Crystal record: EuPt4Sn4 (P63/mmc)

The starting structure is that of DyPt4In4 (P63/mmc), with Dy replaced by Eu, and In replaced by Sn.

Method
VASP relaxed the atoms and the lattice in PBE+U, with PBE PAW potentials (Sn_d, Eu, Pt), a 520 eV cutoff, Gaussian smearing of 0.1 eV, U = 6 eV on Eu f and 7×7×1 k-points along the computed cell's own vectors. The spins are collinear and spin–orbit coupling is left out, so no moment has an orbital part. An atom's moment is the part within a sphere round it, so the atoms' moments needn't add up to the cell's. In a test, a search of spin orders like the one below ended with antiparallel spins for three in four known antiferromagnets, and with parallel ones for seven in eight ferromagnets.

Computing times, on virtual CPUs of a shared server
Method | k-points | Work | Runs | Total CPU time
PBE+U (VASP) | 7×7×1 | 1 cell of 18 atoms, relaxed | 7 | 18 h
A total includes any relaxation, mostly from another method's geometry, and further runs for band edges, spin states, other properties or references, whose cells and meshes can differ.

The PBE+U formation energy is against the pure elements, each relaxed by the same method, and has no fitted corrections. In a test on known compounds, such values lay typically 0.05 eV per atom from measured enthalpies, and over 0.18 in one case of ten. It doesn't show whether the crystal is stable against other compounds.

Structure
The crystal is hexagonal, P63/mmc (No. 194), with a = 4.549 Å, c = 22.748 Å. These and the sites are of the conventional cell, and the computed one has 18 atoms.

Element | Site | Position | Spin moment in PBE+U (μB)
Sn | 4f | 2/3, 1/3, 0.0415 | 0.00
Sn | 4e | 0, 0, 0.1439 | −0.01
Eu | 2c | 1/3, 2/3, 1/4 | 6.71
Pt | 4f | 1/3, 2/3, 0.0812 | −0.01
Pt | 4f | 2/3, 1/3, 0.1643 | −0.02

Results
Net spin moment of the 18-atom cell: PBE+U gives 13.94 μB
Formation energy: PBE+U gives −0.531 eV/atom
Volume: PBE+U gives 22.64 Å³ per atom

In PBE+U the state given has parallel spins, and no gap or one of under 0.1 eV. Its spins started with sizes of 7 μB on Eu. The crystal was first relaxed from a start with parallel spins, and one other pattern of signs was then tried at that geometry. The first state is the one given. The other had antiparallel spins that cancel, and lay within 1 meV per atom of Eu of it, above or below. So small a difference leaves the true order open. The relaxation kept the symmetry of the atoms and their starting spins. Any distortions of under 0.02 Å were then averaged out.